Computed properties of SrHg2Ga2 (P4/nmm)

This crystal was built from SrAu2Ga2 (P4/nmm) by replacing Au by Hg.

How was it computed?
r2SCAN: meta-GGA DFT (VASP), gave the structure
PBEsol: plane-wave DFT (VASP), relaxed for itself
MACE-MPA-0: machine-learned potential, relaxed for itself

Computing times, on virtual CPUs of a shared Intel Xeon server
Method | k-points | One run
r2SCAN (VASP) | 8×8×3 | not given
r2SCAN (GPAW) | 8×8×3 | 3 min on 8 CPUs
PBEsol (VASP) | 8×8×3 | not given
revTPSS (VASP) | 8×8×3 | not given
MACE-MPA-0 | n/a | under 1 s on 1 CPU
One run is the wall time to compute the 10-atom cell from scratch, at fixed geometry with those k-points, plus any analysis of its bands, orbitals and charges, which differs between methods.

The density of states is a broadened average over interpolated bands, and can be 20% or more from the value at the Fermi level itself.

Where are the atoms?
The crystal is tetragonal (P4/nmm). Its primitive cell in POSCAR format:
SrHg2Ga2
1.0
4.5671 0 0
0 4.5671 0
0 0 11.3914
Ga Sr Hg
4 2 4
Direct
0 0 0.5
0.5 0.5 0.5
0.5 0 0.8645
0 0.5 0.1355
0.5 0 0.2484
0 0.5 0.7516
0 0 0
0.5 0.5 0
0.5 0 0.6346
0 0.5 0.3654

What is known of its stability?
At 0 K, MACE-MPA-0 finds no imaginary vibration in a supercell of 40 atoms.

What does the calculation predict?
Property | Method and value
Formation energy (eV/atom) | r2SCAN gives −0.375, PBEsol gives −0.401, MACE-MPA-0 gives −0.333
Volume per atom (Å³) | r2SCAN gives 23.76, PBEsol gives 23.19, MACE-MPA-0 gives 24.83
Bulk modulus (GPa) | MACE-MPA-0 gives 38
Density of states at E_F (states/eV per atom) | r2SCAN gives 0.34, PBEsol gives 0.35

It has no band gap in r2SCAN, and the states at the Fermi level are mainly Ga p and Hg p.